AgAlGeSe4 (I-4)

The starting structure is a calculated one, made by putting other elements into a structure from the Materials Project or the Crystallography Open Database and relaxing it with the learned potential PET-OMat.

VASP relaxed the cell in PBEsol, with PBE PAW potentials (Al, Ge_d, Se, Ag), a 500 eV cutoff, Gaussian smearing of 0.02 eV. A copy was also relaxed with the hybrid HSE06 (VASP), the machine-learned potential PET-OMAD-S and r2SCAN (VASP).

Computing times, on virtual CPUs of a shared AMD EPYC server
Method | k-points | One run
PBEsol (VASP) | 6×6×6 | 64 s on 1 CPU
r2SCAN (VASP) | 6×6×6 | 3.4 min on 1 CPU
mBEEF (VASP) | 6×6×6 | 2.9 min on 2 CPUs
HSE06 (VASP) | 3×3×3 | 2.3 min on 16 CPUs
HSEsol (VASP) | 3×3×3 | 2.4 min on 12 CPUs
PET-OMAD-S | n/a | under 1 s on 1 CPU
One run is the wall time to compute the 7-atom cell from scratch, at fixed geometry with those k-points, plus any analysis of its bands, orbitals and charges, which differs between methods. Semilocal runs correct the energies, forces and stresses of HSE06 (VASP) and HSEsol (VASP) for a coarse k-mesh, and a single run's time leaves them out.

The HSE06 k-mesh is coarse, which can put its gap about 0.05 eV off.

data_AgAlGeSe4
_symmetry_space_group_name_H-M 'I-4'
_symmetry_Int_Tables_number 82
_cell_length_a 5.71
_cell_length_b 5.71
_cell_length_c 10.466
_cell_angle_alpha 90
_cell_angle_beta 90
_cell_angle_gamma 90
loop_
_atom_site_label
_atom_site_fract_x
_atom_site_fract_y
_atom_site_fract_z
Al1 0.5 0 0.25
Ge1 0 0 0.5
Se1 0.2208 0.2463 0.3602
Ag1 0 0 0

Al has 4 Se at 2.42 Å; Ag has 4 Se at 2.60 Å; Ge has 4 Se at 2.39 Å.

Property | PBEsol | HSE06 | PET-OMAD-S | r2SCAN
Band gap (eV) | 1.33 | 2.42 | n/a | 1.77
Formation energy (eV/atom) | −0.439 | −0.580 | −0.441 | n/a
Volume per atom (Å³) | 24.37 | 25.62 | 24.34 | 25.42
Mean static permittivity | 11.2 | n/a | n/a | n/a
Bulk modulus (GPa) | 37 | n/a | 35 | 36
Harmonic-mean electron mass (m_e) | 0.161 | 0.214 | n/a | n/a
Harmonic-mean hole mass (m_e) | 0.29 | 1.09 | n/a | n/a

In PBEsol the gap is direct; the valence edge is mainly Se p and Ag d.

At 0 K, PBEsol finds no imaginary vibration at the zone centre.